Relaxed structures: MnAl

The amount of Pt in MnAl was varied, by putting it in place of one Mn atom in cells of 32, 16 and 8 atoms. In each cell the atoms and the lattice relaxed.

MnAl (Pm-3m), spin-polarized, relaxed in HSE06 (our DFT code):
{"group": "Pm-3m", "cell": {"a": 3.091}, "sites": [["Al", "1b", 0.5, 0.5, 0.5], ["Mn", "1a", 0, 0, 0]]}

Pt substituting for Mn in MnAl (Pm-3m), 6.25% Pt, spin-polarized, relaxed in r2SCAN (our DFT code) (doubtful: the k-mesh, or the interpolation on it, may be too coarse):
{"group": "Fm-3m", "cell": {"a": 12.14}, "sites": [["Al", "32f", 0.1246, 0.1246, 0.1246], ["Al", "32f", 0.1253, 0.1253, 0.3747], ["Mn", "4b", 0, 0, 0.5], ["Mn", "8c", 0.25, 0.25, 0.25], ["Mn", "24d", 0, 0.25, 0.25], ["Mn", "24e", 0, 0, 0.2517], ["Pt", "4a", 0, 0, 0]]}

Pt substituting for Mn in MnAl (Pm-3m), 6.25% Pt, spin-polarized, relaxed in PBEsol (VASP):
{"group": "Fm-3m", "cell": {"a": 11.682}, "sites": [["Al", "32f", 0.1251, 0.1251, 0.3749], ["Al", "32f", 0.1267, 0.1267, 0.1267], ["Mn", "4b", 0, 0, 0.5], ["Mn", "8c", 0.25, 0.25, 0.25], ["Mn", "24d", 0, 0.25, 0.25], ["Mn", "24e", 0, 0, 0.2516], ["Pt", "4a", 0, 0, 0]]}

Pt substituting for Mn in MnAl (Pm-3m), 6.25% Pt, spin-polarized, relaxed in r2SCAN+rVV10 (our DFT code):
{"group": "Fm-3m", "cell": {"a": 12.101}, "sites": [["Al", "32f", 0.1248, 0.1248, 0.1248], ["Al", "32f", 0.1253, 0.1253, 0.3747], ["Mn", "4b", 0, 0, 0.5], ["Mn", "8c", 0.25, 0.25, 0.25], ["Mn", "24d", 0, 0.25, 0.25], ["Mn", "24e", 0, 0, 0.2517], ["Pt", "4a", 0, 0, 0]]}

Pt substituting for Mn in MnAl (Pm-3m), 12.5% Pt, spin-polarized, relaxed in r2SCAN (our DFT code) (doubtful: the k-mesh, or the interpolation on it, may be too coarse):
{"group": "Pm-3m", "cell": {"a": 6.082}, "sites": [["Al", "8g", 0.2496, 0.2496, 0.2496], ["Mn", "1b", 0.5, 0.5, 0.5], ["Mn", "3c", 0, 0.5, 0.5], ["Mn", "3d", 0, 0, 0.5], ["Pt", "1a", 0, 0, 0]]}

Pt substituting for Mn in MnAl (Pm-3m), 12.5% Pt, spin-polarized, relaxed in PBEsol (VASP):
{"group": "Pm-3m", "cell": {"a": 5.855}, "sites": [["Al", "8g", 0.2532, 0.2532, 0.2532], ["Mn", "1b", 0.5, 0.5, 0.5], ["Mn", "3c", 0, 0.5, 0.5], ["Mn", "3d", 0, 0, 0.5], ["Pt", "1a", 0, 0, 0]]}

Pt substituting for Mn in MnAl (Pm-3m), 12.5% Pt, spin-polarized, relaxed in r2SCAN+rVV10 (our DFT code):
{"group": "Pm-3m", "cell": {"a": 6.064}, "sites": [["Al", "8g", 0.2498, 0.2498, 0.2498], ["Mn", "1b", 0.5, 0.5, 0.5], ["Mn", "3c", 0, 0.5, 0.5], ["Mn", "3d", 0, 0, 0.5], ["Pt", "1a", 0, 0, 0]]}

Pt substituting for Mn in MnAl (Pm-3m), 25% Pt, spin-polarized, relaxed in r2SCAN (our DFT code) (doubtful: the k-mesh, or the interpolation on it, may be too coarse):
{"group": "Im-3m", "cell": {"a": 6.084}, "sites": [["Al", "8c", 0.25, 0.25, 0.25], ["Mn", "6b", 0, 0, 0.5], ["Pt", "2a", 0, 0, 0]]}

Pt substituting for Mn in MnAl (Pm-3m), 25% Pt, spin-polarized, relaxed in PBEsol (VASP):
{"group": "Im-3m", "cell": {"a": 5.883}, "sites": [["Al", "8c", 0.25, 0.25, 0.25], ["Mn", "6b", 0, 0, 0.5], ["Pt", "2a", 0, 0, 0]]}

Pt substituting for Mn in MnAl (Pm-3m), 25% Pt, spin-polarized, relaxed in LDA (Quantum ESPRESSO):
{"group": "Im-3m", "cell": {"a": 5.818}, "sites": [["Al", "8c", 0.25, 0.25, 0.25], ["Mn", "6b", 0, 0, 0.5], ["Pt", "2a", 0, 0, 0]]}

Pt substituting for Mn in MnAl (Pm-3m), 25% Pt, spin-polarized, relaxed in r2SCAN+rVV10 (our DFT code):
{"group": "Im-3m", "cell": {"a": 6.069}, "sites": [["Al", "8c", 0.25, 0.25, 0.25], ["Mn", "6b", 0, 0, 0.5], ["Pt", "2a", 0, 0, 0]]}

Pt substituting for Mn in MnAl (Pm-3m), 25% Pt, spin-polarized, relaxed in HSE06 (our DFT code):
{"group": "Im-3m", "cell": {"a": 6.171}, "sites": [["Al", "8c", 0.25, 0.25, 0.25], ["Mn", "6b", 0, 0, 0.5], ["Pt", "2a", 0, 0, 0]]}
